Relaxed structures: Co2PI

Hydrostatic pressure was applied to Co2PI. The atoms and the lattice relaxed at each pressure.

Co2PI (P-6m2), at 5 GPa, relaxed in PBE (VASP):
{"group": "P-6m2", "cell": {"a": 3.345, "c": 6.306}, "sites": [["Co", "2g", 0, 0, 0.3132], ["I", "1c", "1/3", "2/3", 0], ["P", "1f", "2/3", "1/3", 0.5]]}

Co2PI (P-6m2), at 10 GPa, relaxed in PBE (VASP):
{"group": "P-6m2", "cell": {"a": 3.307, "c": 6.224}, "sites": [["Co", "2g", 0, 0, 0.311], ["I", "1c", "1/3", "2/3", 0], ["P", "1f", "2/3", "1/3", 0.5]]}

Co2PI (P-6m2), at 15 GPa, relaxed in PBE (VASP):
{"group": "P-6m2", "cell": {"a": 3.272, "c": 6.164}, "sites": [["Co", "2g", 0, 0, 0.3095], ["I", "1c", "1/3", "2/3", 0], ["P", "1f", "2/3", "1/3", 0.5]]}
